Relaxed structures: Pt3CuAl6

One point defect at a time was put into Pt3CuAl6: Cu-on-Al antisite (site 5 of 6); Pt interstitial; B interstitial. The perfect cell has 40 atoms. Its lattice was held, and the atoms relaxed.

Pt3CuAl6 (P3m1), relaxed in PBEsol:
{"group": "P3m1", "cell": {"a": 4.198, "c": 10.233}, "sites": [["Al", "1a", 0, 0, 0.3258], ["Al", "1a", 0, 0, 0.8209], ["Al", "1b", "1/3", "2/3", 0.0013], ["Al", "1b", "1/3", "2/3", 0.492], ["Al", "1c", "2/3", "1/3", 0.1787], ["Al", "1c", "2/3", "1/3", 0.6759], ["Cu", "1a", 0, 0, 0.5791], ["Pt", "1a", 0, 0, 0.0832], ["Pt", "1c", "2/3", "1/3", 0.427], ["Pt", "1c", "2/3", "1/3", 0.9161]]}

A neutral Cu-on-Al antisite (site 5 of 6) in Pt3CuAl6 (P3m1), 40-atom cell, relaxed in r2SCAN:
{"group": "P3m1", "cell": {"a": 8.41, "c": 10.246}, "sites": [["Al", "1a", 0, 0, 0.32], ["Al", "1b", "1/3", "2/3", 0.0007], ["Al", "1b", "1/3", "2/3", 0.5203], ["Al", "1c", "2/3", "1/3", 0.1785], ["Al", "1c", "2/3", "1/3", 0.6755], ["Al", "3d", 0.0016, 0.5008, 0.3247], ["Al", "3d", 0.0034, 0.5017, 0.8206], ["Al", "3d", 0.1587, 0.3174, 0.6781], ["Al", "3d", 0.1668, 0.3336, 0.1777], ["Al", "3d", 0.3286, 0.1643, 0.9911], ["Al", "3d", 0.3351, 0.1675, 0.5097], ["Cu", "1a", 0, 0, 0.8174], ["Cu", "1c", "2/3", "1/3", 0.4216], ["Cu", "3d", 0.1683, 0.3365, 0.4223], ["Pt", "1a", 0, 0, 0.0838], ["Pt", "1a", 0, 0, 0.5595], ["Pt", "1c", "2/3", "1/3", 0.917], ["Pt", "3d", 0.1712, 0.3425, 0.9186], ["Pt", "3d", 0.5004, 0.0007, 0.5729], ["Pt", "3d", 0.5014, 0.0027, 0.0861]]}

A neutral Cu-on-Al antisite (site 5 of 6) in Pt3CuAl6 (P3m1), 40-atom cell, relaxed in PBEsol:
{"group": "P3m1", "cell": {"a": 8.396, "c": 10.233}, "sites": [["Al", "1a", 0, 0, 0.1791], ["Al", "1a", 0, 0, 0.6759], ["Al", "1b", "1/3", "2/3", 0.3198], ["Al", "1c", "2/3", "1/3", 0.0022], ["Al", "1c", "2/3", "1/3", 0.5208], ["Al", "3d", 0, 0.5, 0.1784], ["Al", "3d", 0.0176, 0.5088, 0.6788], ["Al", "3d", 0.1657, 0.3314, 0.5078], ["Al", "3d", 0.1691, 0.3382, 0.9902], ["Al", "3d", 0.3352, 0.1676, 0.3246], ["Al", "3d", 0.3372, 0.1686, 0.8203], ["Cu", "1a", 0, 0, 0.4222], ["Cu", "1b", "1/3", "2/3", 0.8173], ["Cu", "3d", 0.5016, 0.0033, 0.423], ["Pt", "1a", 0, 0, 0.918], ["Pt", "1b", "1/3", "2/3", 0.0826], ["Pt", "1b", "1/3", "2/3", 0.5595], ["Pt", "3d", 0.3305, 0.1652, 0.0851], ["Pt", "3d", 0.3326, 0.1663, 0.5728], ["Pt", "3d", 0.5044, 0.0088, 0.9198]]}

A neutral Pt interstitial in Pt3CuAl6 (P3m1), 40-atom cell, relaxed in r2SCAN:
41
Lattice="8.4103 0 0 -4.2052 7.2835 0 0 0 10.2459" pbc="T T T"
Al 4.205 2.36 0.011
Al -2.093 6.014 0.034
Al 2.093 6.014 0.034
Pt 2.094 1.168 0.919
Pt 6.317 1.168 0.919
Pt 0 4.787 0.928
Pt 4.205 4.784 0.886
Al 4.205 7.144 1.819
Al 2.157 3.61 1.875
Al 6.253 3.61 1.875
Al 0 7.223 1.873
Cu 0 2.338 2.544
Al 2.153 1.112 3.39
Al 6.257 1.112 3.39
Al 0 4.825 3.393
Al 4.205 4.798 3.381
Pt 4.205 7.223 4.288
Cu 2.117 3.579 4.355
Cu 6.293 3.579 4.355
Cu 0 7.226 4.366
Al 0 2.379 5.231
Al -2.111 6.011 5.237
Al 2.111 6.011 5.237
Al 4.205 2.381 5.264
Pt 0 4.811 5.93
Pt 2.132 1.175 5.961
Pt 6.279 1.175 5.961
Pt 4.205 4.776 5.979
Al 2.09 3.589 6.95
Al 6.32 3.589 6.95
Al 0 7.225 6.959
Al 4.205 7.237 6.952
Al 2.112 1.156 8.468
Al 6.298 1.156 8.468
Al 0 4.808 8.467
Al 4.205 4.796 8.462
Pt 2.101 3.588 9.432
Pt 6.309 3.588 9.432
Pt 0 7.227 9.442
Pt 4.205 7.224 9.425
Al 0 2.373 10.147

A neutral Pt interstitial in Pt3CuAl6 (P3m1), 40-atom cell, relaxed in PBEsol:
41
Lattice="8.3962 0 0 -4.1981 7.2713 0 0 0 10.2332" pbc="T T T"
Al 4.198 2.355 0.014
Al -2.089 6.005 0.037
Al 2.089 6.005 0.037
Pt 2.086 1.169 0.91
Pt 6.311 1.169 0.91
Pt 0 4.772 0.92
Pt 4.198 4.775 0.876
Al 4.198 7.128 1.822
Al 2.155 3.605 1.881
Al 6.241 3.605 1.881
Al 0 7.21 1.875
Cu 0 2.328 2.524
Al 2.155 1.11 3.383
Al 6.242 1.11 3.383
Al 0 4.82 3.386
Al 4.198 4.789 3.377
Pt 4.198 7.217 4.291
Cu 2.113 3.573 4.357
Cu 6.284 3.573 4.357
Cu 0 7.214 4.369
Al 0 2.376 5.228
Al 4.198 2.377 5.25
Al -2.107 6 5.227
Al 2.107 6 5.227
Pt 2.127 1.173 5.947
Pt 6.269 1.173 5.947
Pt 0 4.803 5.917
Pt 4.198 4.769 5.965
Al 2.089 3.584 6.945
Al 6.308 3.584 6.945
Al 4.198 7.224 6.947
Al 0 7.214 6.952
Al 4.198 4.788 8.448
Al 2.11 1.153 8.454
Al 6.286 1.153 8.454
Al 0 4.802 8.453
Pt 2.099 3.582 9.43
Pt 6.297 3.582 9.43
Pt 0 7.215 9.441
Pt 4.198 7.21 9.422
Al 0 2.368 10.121

A neutral B interstitial in Pt3CuAl6 (P3m1), 40-atom cell, relaxed in r2SCAN:
41
Lattice="8.4103 0 0 -4.2052 7.2835 0 0 0 10.2459" pbc="T T T"
Al 2.13 6.159 0.003
Pt 0.061 4.933 0.829
Pt 4.203 4.914 0.843
Pt 2.152 1.238 0.869
Pt 6.41 1.333 1.02
Al -2.169 3.882 1.744
Al 2.152 3.65 1.814
Al -0.01 7.265 1.84
Al 0.089 0.028 1.856
B -1.014 2.567 2.94
Al 2.151 1.205 3.325
Al 0.029 4.605 3.279
Al 4.119 4.912 3.33
Al 6.253 0.802 3.418
Cu 2.167 3.625 4.327
Cu 6.166 3.609 4.312
Cu -0.043 7.189 4.32
Cu 4.256 7.181 4.358
Al -0.033 2.383 4.951
Al -2.094 6.027 5.25
Al 4.19 2.373 5.31
Al 2.13 6.023 5.296
Pt 0.011 4.823 5.838
Pt 2.074 1.194 5.865
Pt 6.302 1.184 5.929
Pt 4.234 4.801 5.902
Al 0.008 0.011 6.921
Al -2.043 3.606 6.9
Al 2.084 3.614 6.901
Al -0.007 7.265 6.91
Al 2.123 1.258 8.414
Al 0.04 4.869 8.401
Al 4.223 4.864 8.41
Al 6.343 1.236 8.461
Pt 0.034 0.037 9.403
Pt 4.251 0.071 9.389
Pt -2.055 3.658 9.387
Pt 2.131 3.682 9.384
Al 0.055 2.464 10.209
Al 4.249 2.464 10.232
Al -2.062 6.109 10.174

A neutral B interstitial in Pt3CuAl6 (P3m1), 40-atom cell, relaxed in PBEsol:
41
Lattice="8.3962 0 0 -4.1981 7.2713 0 0 0 10.2332" pbc="T T T"
Al 2.124 6.157 0.01
Pt 0.059 4.926 0.819
Pt 4.189 4.914 0.833
Pt 2.151 1.239 0.858
Pt 6.397 1.343 1.022
Al 2.142 3.645 1.821
Al -2.17 3.894 1.755
Al -0.018 7.252 1.844
Al 0.09 0.037 1.865
B -0.983 2.534 2.888
Al 2.142 1.21 3.32
Al 0.031 4.62 3.276
Al 4.113 4.902 3.323
Al 6.23 0.79 3.417
Cu 2.162 3.62 4.329
Cu 6.174 3.575 4.291
Cu -0.051 7.167 4.324
Cu 4.247 7.169 4.363
Al -0.03 2.375 4.938
Al -2.092 6.006 5.222
Al 4.187 2.362 5.285
Al 2.125 6.01 5.3
Pt 0.011 4.807 5.829
Pt 2.068 1.188 5.854
Pt 6.298 1.18 5.919
Pt 4.229 4.785 5.886
Al 0.012 0.007 6.918
Al -2.041 3.599 6.891
Al 2.083 3.601 6.895
Al -0.01 7.253 6.907
Al 2.118 1.259 8.403
Al 0.041 4.863 8.388
Al 4.215 4.856 8.396
Al 6.333 1.237 8.451
Pt 0.033 0.042 9.403
Pt 4.244 0.076 9.39
Pt -2.052 3.657 9.385
Pt 2.127 3.681 9.383
Al 0.054 2.465 10.214
Al 4.243 2.467 10.227
Al -2.061 6.102 10.153
